Crystal record: Pb2SnSTe2 (P-3m1)

The starting structure is that of PbTe (Fm-3m), with 1/3 of the Te replaced by S and 1/3 of the Pb replaced by Sn in one ordered arrangement.

Structure relaxed by PBEsol in the program VASP. Also run on that structure: the hybrid HSE06 (VASP). Relaxed separately: the machine-learned potential PET-OMAD-S.

Computing times, on virtual CPUs of a shared Intel Xeon server
Method | k-points | One run
PBEsol (VASP) | 10×10×4 | 2 min on 1 CPU
r2SCAN (VASP) | 10×10×4 | 3.3 min on 1 CPU
HSE06 (VASP) | 5×5×2 | 5.7 min on 2 CPUs
PET-OMAD-S | n/a | under 1 s on 1 CPU
One run is the wall time to compute the 6-atom cell from scratch, at fixed geometry with those k-points, plus any analysis of its bands, orbitals and charges, which differs between methods.

Spin-orbit coupling is left out of the properties listed below, though the crystal holds Pb and Te. The formation energy's elemental references include the S8 molecule. For the thermal conductivity, force constants were fitted to randomly displaced supercells, with k-meshes of their own, for the phonons' Boltzmann equation with three-phonon, four-phonon and isotope scattering. The crystal is perfect, ordered and at its 0 K volume, and conduction by electrons is left out. With PBEsol, half of 51 measured crystals came within a fifth and nine in ten within a factor of 1.7, not counting the softest and most anharmonic, for which no value is given. Heat that tunnels between modes is added, by Wigner's formula. For soft crystals, as here, the conductivity has typically come out a fifth too low. A random alloy can conduct several times less than an ordered one.

The crystal is trigonal (P-3m1). Its primitive cell in extended XYZ format, in Å:
6
Lattice="4.3933 0 0 -2.1967 3.8047 0 0 0 10.7432" pbc="T T T"
S 0 0 5.372
Sn 0 0 0
Te 0 2.536 8.909
Te 2.197 1.268 1.834
Pb 2.197 1.268 6.942
Pb 0 2.536 3.801

Band gap (eV): PBEsol gives 0.12, HSE06 gives 0.48
Formation energy (eV/atom): PBEsol gives −0.389, PET-OMAD-S gives −0.393
Volume per atom (Å³): PBEsol gives 29.93, PET-OMAD-S gives 29.97
Mean lattice thermal conductivity at 300 K (W/(m K)): PBEsol gives 1.28

The polar vibrations of monochalcogenides of Ge, Sn or Pb are sensitive to the pseudopotential, the basis and, with a narrow gap or none, the k-mesh. Under one functional, two programs can differ on them by tens of cm⁻¹, and even on whether the cell is stable, so a difference between methods needn't come from the functional. At 0 K, PBEsol in the program GPAW finds no imaginary vibration at the zone centre, though PET-OMAD-S finds a vibration that is very soft or unstable.